Hexagonal TmFe2Al6Ge3 from first principles

The starting structure is that of CaCo2Al9 (P6/mmm), with Ca replaced by Tm, Co replaced by Fe, and the Al on one of its sites replaced by Ge.

VASP relaxed the atoms and the lattice in PBE, with PBE PAW potentials (Al, Fe_pv, Ge_d, Tm_3), a 520 eV cutoff, Gaussian smearing of 0.1 eV and 4×4×7 k-points along the computed cell's own vectors. The spins are collinear and spin–orbit coupling is left out, so no moment has an orbital part. An atom's moment is the part within a sphere round it, so the atoms' moments needn't add up to the cell's.

Computing times, on virtual CPUs of a shared Intel Xeon server
Method | k-points | Work | Runs | Total CPU time
PBE (VASP) | 4×4×7 | 1 cell of 12 atoms, relaxed | 7 | 4.2 h
A total includes any relaxation, mostly from another method's geometry, and further runs for band edges, spin states, other properties or references, whose cells and meshes can differ.

The 4f electrons of Tm are frozen in the core, as in Tm³⁺, so no computed moment includes theirs. By Hund's rules the free ion has 7 μB, from spin and orbit together, and a crystal's field can lower that. The PBE formation energy is against the pure elements, each relaxed by the same method, and has no fitted corrections. In a test on known compounds, such values lay typically 0.05 eV per atom from measured enthalpies, and over 0.18 in one case of ten. It doesn't show whether the crystal is stable against other compounds.

Property | Method and value
Net spin moment of the 12-atom cell, without the 4f electrons of Tm | PBE gives 0.00 μB
Formation energy | PBE gives −0.207 eV/atom
Volume | PBE gives 16.94 Å³ per atom

In PBE the state given has no atom with a moment of 0.1 μB or more, and no gap or one of under 0.1 eV. Its spins started with sizes of 3 μB on Fe. The crystal was first relaxed from a start with parallel spins, and two other patterns of signs were then tried at that geometry. Both ended with much the same moments as the first. An order that wasn't tried may lie lower. The relaxation kept the symmetry of the atoms and their starting spins. Any distortions of under 0.02 Å were then averaged out.

The crystal is hexagonal, P6/mmm (No. 191), with a = 7.885 Å, c = 3.776 Å. These and the sites are of the conventional cell, and the computed one has 12 atoms.

Element | Site | Position | Spin moment in PBE, without the 4f electrons of Tm (μB)
Al | 6m | 0.2053, 0.4105, 1/2 | 0.00
Fe | 2c | 1/3, 2/3, 0 | 0.00
Ge | 3f | 0, 1/2, 0 | 0.00
Tm | 1a | 0, 0, 0 | 0.00